Relaxed structures: Al2TeSe

One point defect at a time was put into Al2TeSe: Al vacancy (next to 1 Al and 3 Te); Se-on-Te antisite; Al interstitial. The perfect cell has 52 atoms. Its lattice was held, and the atoms relaxed.

A neutral Al vacancy (next to 1 Al and 3 Te) in Al2TeSe (R3m), 52-atom cell, relaxed in PBE+D3(BJ):
{"group": "R3", "cell": {"a": 14.071, "c": 24.97}, "sites": [["Al", "3a", 0, 0, 0.9509], ["Al", "9b", 0.017, 0.4334, 0.5643], ["Al", "9b", 0.023, 0.4342, 0.6658], ["Al", "9b", 0.0519, 0.8696, 0.3305], ["Al", "9b", 0.0527, 0.8711, 0.2275], ["Al", "9b", 0.0946, 0.7412, 0.5643], ["Al", "9b", 0.1006, 0.7439, 0.6659], ["Al", "9b", 0.1789, 0.0526, 0.6655], ["Al", "9b", 0.1802, 0.0532, 0.5623], ["Se", "3a", 0, 0, 0.3718], ["Se", "9b", 0.0241, 0.4368, 0.043], ["Se", "9b", 0.0525, 0.874, 0.7102], ["Se", "9b", 0.103, 0.7429, 0.0432], ["Se", "9b", 0.1649, 0.047, 0.0267], ["Te", "3a", 0, 0, 0.1739], ["Te", "9b", 0.0239, 0.4333, 0.8389], ["Te", "9b", 0.0534, 0.8732, 0.5069], ["Te", "9b", 0.1023, 0.744, 0.8388], ["Te", "9b", 0.1587, 0.045, 0.8653]]}

A neutral Se-on-Te antisite in Al2TeSe (R3m), 52-atom cell, relaxed in PBE+D3(BJ):
{"group": "R3", "cell": {"a": 14.071, "c": 24.97}, "sites": [["Al", "3a", 0, 0, 0.8953], ["Al", "3a", 0, 0, 0.9976], ["Al", "9b", 0.0263, 0.436, 0.6642], ["Al", "9b", 0.0269, 0.4353, 0.562], ["Al", "9b", 0.0485, 0.8777, 0.2287], ["Al", "9b", 0.0506, 0.8734, 0.331], ["Al", "9b", 0.1007, 0.7418, 0.562], ["Al", "9b", 0.1027, 0.7433, 0.6642], ["Al", "9b", 0.1797, 0.0518, 0.6639], ["Al", "9b", 0.1808, 0.0532, 0.5617], ["Se", "3a", 0, 0, 0.1818], ["Se", "3a", 0, 0, 0.3769], ["Se", "9b", 0.0259, 0.4363, 0.0409], ["Se", "9b", 0.0517, 0.8721, 0.7077], ["Se", "9b", 0.103, 0.7435, 0.0409], ["Se", "9b", 0.1791, 0.0515, 0.0416], ["Te", "9b", 0.029, 0.4391, 0.8412], ["Te", "9b", 0.0528, 0.8726, 0.5074], ["Te", "9b", 0.1058, 0.7434, 0.8414], ["Te", "9b", 0.1798, 0.053, 0.8406]]}

A neutral Al interstitial in Al2TeSe (R3m), 52-atom cell, relaxed in PBE+D3(BJ):
53
Lattice="5.8539 5.6329 -8.3232 1.9513 -7.8861 -8.3232 -7.8052 2.2532 -8.3232" pbc="T T T"
Te -0.001 -0.005 -20.609
Al -0.003 -2.265 -19.25
Al -1.961 1.156 -19.285
Al 1.96 1.113 -19.249
Al 5.165 -1.365 -18.644
Al -3.911 -2.237 -16.732
Al -0.054 -2.23 -16.707
Al -1.989 1.177 -16.731
Al 1.907 1.164 -16.707
Al -0.043 4.536 -16.727
Al 3.954 -2.288 -16.506
Se -1.986 -3.386 -15.626
Se 1.882 -3.367 -15.6
Se -3.929 0.017 -15.65
Se -0.051 0.033 -15.637
Se 3.851 0.048 -15.594
Se -1.973 3.4 -15.62
Se 1.927 3.424 -15.647
Te -0.004 -2.135 -12.403
Te -5.88 1.123 -12.357
Te -2.071 1.094 -12.417
Te 5.854 1.13 -12.377
Te -1.965 -5.691 -12.28
Te 1.944 -5.61 -12.314
Te -3.927 -2.284 -12.318
Te 3.893 -2.236 -12.319
Te 1.932 1.164 -12.301
Te -3.904 4.513 -12.317
Te 0.042 4.554 -12.263
Te 3.822 4.56 -12.234
Al 3.91 -4.489 -10.956
Al -0.025 -4.367 -11.046
Al -5.876 -1.123 -10.965
Al -1.986 -1.115 -10.981
Al 1.94 -1.106 -10.957
Al -0.158 2.208 -11.045
Al -3.943 2.256 -10.964
Al 3.948 2.22 -10.929
Al 1.822 4.056 -10.314
Al -0.05 -4.583 -8.485
Al 0.039 2.317 -8.483
Al 1.894 -7.846 -8.393
Al -1.962 -1.1 -8.424
Al 1.902 -1.146 -8.411
Al -3.913 2.242 -8.405
Al 3.844 2.291 -8.397
Se 1.907 1.124 -7.351
Se 1.92 -5.594 -7.341
Se -0.043 -2.278 -7.35
Se -5.867 1.146 -7.312
Se -1.941 1.149 -7.344
Se 3.969 4.472 -7.185
Al 0.041 0.017 -2.605
